Relaxed structures: LaCu2

In LaCu2, every La atom was replaced by Li or In. Each began in the structure of LaCu2, and the atoms and the lattice relaxed within its symmetry.

LaCu2 (P6/mmm), relaxed in PBEsol (VASP):
{"group": "P6/mmm", "cell": {"a": 4.28, "c": 3.743}, "sites": [["Cu", "2d", "1/3", "2/3", 0.5], ["La", "1a", 0, 0, 0]]}

LaCu2 (P6/mmm), relaxed in LDA (GPAW):
{"group": "P6/mmm", "cell": {"a": 4.226, "c": 3.721}, "sites": [["Cu", "2d", "1/3", "2/3", 0.5], ["La", "1a", 0, 0, 0]]}

LaCu2 (P6/mmm), relaxed in PBE (SIESTA):
{"group": "P6/mmm", "cell": {"a": 4.325, "c": 3.855}, "sites": [["Cu", "2d", "1/3", "2/3", 0.5], ["La", "1a", 0, 0, 0]]}

LiCu2 (P6/mmm), unstable to distortion according to a learned potential, relaxed in PBEsol (VASP):
{"group": "P6/mmm", "cell": {"a": 4.179, "c": 2.425}, "sites": [["Cu", "2d", "1/3", "2/3", 0.5], ["Li", "1a", 0, 0, 0]]}

LiCu2 (P6/mmm), unstable to distortion according to a learned potential, relaxed in LDA (GPAW):
{"group": "P6/mmm", "cell": {"a": 4.125, "c": 2.394}, "sites": [["Cu", "2d", "1/3", "2/3", 0.5], ["Li", "1a", 0, 0, 0]]}

LiCu2 (P6/mmm), unstable to distortion according to a learned potential, relaxed in PBE (SIESTA):
{"group": "P6/mmm", "cell": {"a": 4.233, "c": 2.456}, "sites": [["Cu", "2d", "1/3", "2/3", 0.5], ["Li", "1a", 0, 0, 0]]}

InCu2 (P6/mmm), relaxed in PBEsol (VASP):
{"group": "P6/mmm", "cell": {"a": 4.269, "c": 2.783}, "sites": [["Cu", "2d", "1/3", "2/3", 0.5], ["In", "1a", 0, 0, 0]]}

InCu2 (P6/mmm), relaxed in LDA (GPAW):
{"group": "P6/mmm", "cell": {"a": 4.214, "c": 2.741}, "sites": [["Cu", "2d", "1/3", "2/3", 0.5], ["In", "1a", 0, 0, 0]]}

InCu2 (P6/mmm), relaxed in r2SCAN (VASP):
{"group": "P6/mmm", "cell": {"a": 4.293, "c": 2.797}, "sites": [["Cu", "2d", "1/3", "2/3", 0.5], ["In", "1a", 0, 0, 0]]}

InCu2 (P6/mmm), relaxed in PBE (SIESTA):
{"group": "P6/mmm", "cell": {"a": 4.357, "c": 2.848}, "sites": [["Cu", "2d", "1/3", "2/3", 0.5], ["In", "1a", 0, 0, 0]]}

InCu2 (P6/mmm), held on the lattice of LaCu2, relaxed in PBEsol (VASP):
{"group": "P6/mmm", "cell": {"a": 4.28, "c": 3.743}, "sites": [["Cu", "2d", "1/3", "2/3", 0.5], ["In", "1a", 0, 0, 0]]}

InCu2 (P6/mmm), held on the lattice of LaCu2, relaxed in LDA (GPAW):
{"group": "P6/mmm", "cell": {"a": 4.226, "c": 3.721}, "sites": [["Cu", "2d", "1/3", "2/3", 0.5], ["In", "1a", 0, 0, 0]]}

InCu2 (P6/mmm), held on the lattice of LaCu2, relaxed in r2SCAN (VASP):
{"group": "P6/mmm", "cell": {"a": 4.307, "c": 3.852}, "sites": [["Cu", "2d", "1/3", "2/3", 0.5], ["In", "1a", 0, 0, 0]]}

InCu2 (P6/mmm), held on the lattice of LaCu2, relaxed in PBE (SIESTA):
{"group": "P6/mmm", "cell": {"a": 4.325, "c": 3.855}, "sites": [["Cu", "2d", "1/3", "2/3", 0.5], ["In", "1a", 0, 0, 0]]}
